Relaxed structures: Cs2PdI2F4

A uniaxial stress strained Cs2PdI2F4 along [010]. Positive strain is tensile. Indices refer to the conventional cell of the ordered crystal (C2/m). The atoms and the rest of the lattice relaxed, so that the only stress is the imposed one.

Cs2PdI2F4 (C2/m), +1% uniaxial strain along [010], relaxed in PBE (GPAW):
{"group": "C2/m", "cell": {"a": 10.901, "b": 7.451, "c": 8.833, "beta": 126.15}, "sites": [["Cs", "4i", 0.0789, 0.5, 0.84], ["F", "8j", 0.1564, 0.1916, 0.1102], ["I", "4i", 0.0221, 0, 0.3544], ["Pd", "2a", 0, 0, 0]]}
